Tetragonal Co3Pt3PdZn from first principles

The starting structure is that of CoPt (P4/mmm), with 1/4 of the Pt replaced by Pd and 1/4 of the Co replaced by Zn in one ordered arrangement.

Structure relaxed by PBEsol in the program VASP. Relaxed separately: the machine-learned potential MACE-MPA-0.

Computing times, on virtual CPUs of a shared server
Method | k-points | One run
PBEsol (VASP) | 13×13×3 | 3 min on 6 CPUs
MACE-MPA-0 | n/a | under 1 s on 1 CPU
One run is the wall time to compute the 8-atom cell from scratch, at fixed geometry with those k-points, plus any analysis of its bands, orbitals and charges, which differs between methods.

The density of states is a broadened average over interpolated bands, and can be 20% or more from the value at the Fermi level itself. The spins were started parallel, and another order may lie lower.

data_Co3Pt3PdZn
_symmetry_space_group_name_H-M 'P4mm'
_symmetry_Int_Tables_number 99
_cell_length_a 2.691
_cell_length_b 2.691
_cell_length_c 14.499
_cell_angle_alpha 90
_cell_angle_beta 90
_cell_angle_gamma 90
loop_
_atom_site_label
_atom_site_fract_x
_atom_site_fract_y
_atom_site_fract_z
Co1 0 0 0.001
Co2 0 0 0.2503
Co3 0 0 0.499
Zn1 0 0 0.7485
Pd1 0.5 0.5 0.6214
Pt1 0.5 0.5 0.126
Pt2 0.5 0.5 0.3752
Pt3 0.5 0.5 0.8785

At 0 K, MACE-MPA-0 finds no imaginary vibration at the zone centre.

Formation energy (eV/atom): PBEsol gives −0.156, MACE-MPA-0 gives −0.169
Spin moment per atom (μB): PBEsol gives 0.84
Volume per atom (Å³): PBEsol gives 13.12, MACE-MPA-0 gives 13.74
Bulk modulus (GPa): MACE-MPA-0 gives 213
Density of states at E_F (states/eV per atom): PBEsol gives 1.01

It has no band gap in PBEsol, and the states at the Fermi level are mainly Co d.